Relaxed structures: ZrPtPdIn

In ZrPtPdIn, every In atom was replaced by Mg or Zn. Each began in the structure of ZrPtPdIn, and the atoms and the lattice relaxed within its symmetry.

ZrPtPdIn (F-43m), relaxed in LDA (GPAW):
{"group": "F-43m", "cell": {"a": 6.488}, "sites": [["In", "4b", 0, 0, 0.5], ["Pd", "4c", 0.25, 0.25, 0.25], ["Pt", "4d", 0.25, 0.25, 0.75], ["Zr", "4a", 0, 0, 0]]}

ZrPtPdIn (F-43m), relaxed in rMS-RPBEl (VASP):
{"group": "F-43m", "cell": {"a": 6.589}, "sites": [["In", "4b", 0, 0, 0.5], ["Pd", "4c", 0.25, 0.25, 0.25], ["Pt", "4d", 0.25, 0.25, 0.75], ["Zr", "4a", 0, 0, 0]]}

ZrPtPdIn (F-43m), relaxed in rSCAN (GPAW):
{"group": "F-43m", "cell": {"a": 6.594}, "sites": [["In", "4b", 0, 0, 0.5], ["Pd", "4c", 0.25, 0.25, 0.25], ["Pt", "4d", 0.25, 0.25, 0.75], ["Zr", "4a", 0, 0, 0]]}

ZrPtPdIn (F-43m), relaxed in HSE03 (our DFT code):
{"group": "F-43m", "cell": {"a": 6.59}, "sites": [["In", "4b", 0, 0, 0.5], ["Pd", "4c", 0.25, 0.25, 0.25], ["Pt", "4d", 0.25, 0.25, 0.75], ["Zr", "4a", 0, 0, 0]]}

ZrPtPdMg (F-43m), relaxed in LDA (GPAW):
{"group": "F-43m", "cell": {"a": 6.411}, "sites": [["Mg", "4b", 0, 0, 0.5], ["Pd", "4c", 0.25, 0.25, 0.25], ["Pt", "4d", 0.25, 0.25, 0.75], ["Zr", "4a", 0, 0, 0]]}

ZrPtPdMg (F-43m), relaxed in rMS-RPBEl (VASP):
{"group": "F-43m", "cell": {"a": 6.518}, "sites": [["Mg", "4b", 0, 0, 0.5], ["Pd", "4c", 0.25, 0.25, 0.25], ["Pt", "4d", 0.25, 0.25, 0.75], ["Zr", "4a", 0, 0, 0]]}

ZrPtPdMg (F-43m), relaxed in rSCAN (GPAW):
{"group": "F-43m", "cell": {"a": 6.516}, "sites": [["Mg", "4b", 0, 0, 0.5], ["Pd", "4c", 0.25, 0.25, 0.25], ["Pt", "4d", 0.25, 0.25, 0.75], ["Zr", "4a", 0, 0, 0]]}

ZrPtPdMg (F-43m), relaxed in HSE03 (our DFT code):
{"group": "F-43m", "cell": {"a": 6.51}, "sites": [["Mg", "4b", 0, 0, 0.5], ["Pd", "4c", 0.25, 0.25, 0.25], ["Pt", "4d", 0.25, 0.25, 0.75], ["Zr", "4a", 0, 0, 0]]}

ZrPtPdZn (F-43m), unstable to distortion according to a learned potential, relaxed in PBEsol (our DFT code):
{"group": "F-43m", "cell": {"a": 6.358}, "sites": [["Pd", "4c", 0.25, 0.25, 0.25], ["Pt", "4d", 0.25, 0.25, 0.75], ["Zn", "4b", 0, 0, 0.5], ["Zr", "4a", 0, 0, 0]]}

ZrPtPdZn (F-43m), unstable to distortion according to a learned potential, relaxed in LDA (GPAW):
{"group": "F-43m", "cell": {"a": 6.299}, "sites": [["Pd", "4c", 0.25, 0.25, 0.25], ["Pt", "4d", 0.25, 0.25, 0.75], ["Zn", "4b", 0, 0, 0.5], ["Zr", "4a", 0, 0, 0]]}

ZrPtPdZn (F-43m), unstable to distortion according to a learned potential, relaxed in rMS-RPBEl (VASP):
{"group": "F-43m", "cell": {"a": 6.397}, "sites": [["Pd", "4c", 0.25, 0.25, 0.25], ["Pt", "4d", 0.25, 0.25, 0.75], ["Zn", "4b", 0, 0, 0.5], ["Zr", "4a", 0, 0, 0]]}

ZrPtPdZn (F-43m), unstable to distortion according to a learned potential, relaxed in rSCAN (GPAW):
{"group": "F-43m", "cell": {"a": 6.403}, "sites": [["Pd", "4c", 0.25, 0.25, 0.25], ["Pt", "4d", 0.25, 0.25, 0.75], ["Zn", "4b", 0, 0, 0.5], ["Zr", "4a", 0, 0, 0]]}

ZrPtPdZn (F-43m), unstable to distortion according to a learned potential, relaxed in HSE06 (our DFT code):
{"group": "F-43m", "cell": {"a": 6.407}, "sites": [["Pd", "4c", 0.25, 0.25, 0.25], ["Pt", "4d", 0.25, 0.25, 0.75], ["Zn", "4b", 0, 0, 0.5], ["Zr", "4a", 0, 0, 0]]}

ZrPtPdZn (F-43m), unstable to distortion according to a learned potential, relaxed in HSE03 (our DFT code):
{"group": "F-43m", "cell": {"a": 6.411}, "sites": [["Pd", "4c", 0.25, 0.25, 0.25], ["Pt", "4d", 0.25, 0.25, 0.75], ["Zn", "4b", 0, 0, 0.5], ["Zr", "4a", 0, 0, 0]]}
